Relaxed structures: GeHf2O6

Biaxial strain was applied to GeHf2O6 in the (100) plane. Positive strain is tensile. Indices refer to the conventional cell of the ordered crystal (C2). The atoms and the rest of the lattice relaxed, so that the only stress is the imposed one.

GeHf2O6 (C2), +1.2% biaxial strain in the (100) plane, relaxed in PBE (VASP):
{"group": "C2", "cell": {"a": 9.915, "b": 6.1, "c": 6.471, "beta": 91.59}, "sites": [["Ge", "2a", 0, 0.5048, 0], ["Hf", "4c", 0.2377, 0.2463, 0.6732], ["O", "4c", 0.0753, 0.3389, 0.813], ["O", "4c", 0.1226, 0.6725, 0.1219], ["O", "4c", 0.2057, 0.9899, 0.4993]]}

GeHf2O6 (C2), +2.4% biaxial strain in the (100) plane, relaxed in PBE (VASP):
{"group": "C2", "cell": {"a": 9.953, "b": 6.172, "c": 6.548, "beta": 90.36}, "sites": [["Ge", "2a", 0, 0.5009, 0], ["Hf", "4c", 0.2472, 0.2493, 0.671], ["O", "4c", 0.0944, 0.3352, 0.8362], ["O", "4c", 0.1055, 0.6671, 0.1488], ["O", "4c", 0.207, 0.998, 0.4997]]}

GeHf2O6 (C2), +3.6% biaxial strain in the (100) plane, relaxed in PBE (VASP):
{"group": "C2", "cell": {"a": 9.802, "b": 6.245, "c": 6.626, "beta": 90.12}, "sites": [["Ge", "2a", 0, 0.4998, 0], ["Hf", "4c", 0.2496, 0.2501, 0.6682], ["O", "4c", 0.0994, 0.3353, 0.8423], ["O", "4c", 0.1006, 0.6645, 0.1563], ["O", "4c", 0.2077, 0.0002, 0.4996]]}

GeHf2O6 (C2), +3.6% biaxial strain in the (100) plane, other dimensions held, relaxed in PBE (VASP):
{"group": "C2", "cell": {"a": 9.884, "b": 6.245, "c": 6.624, "beta": 92.23}, "sites": [["Ge", "2a", 0, 0.4949, 0], ["Hf", "4c", 0.2443, 0.2524, 0.6689], ["O", "4c", 0.0927, 0.3342, 0.8348], ["O", "4c", 0.1084, 0.6614, 0.1482], ["O", "4c", 0.209, 0.0046, 0.4917]]}
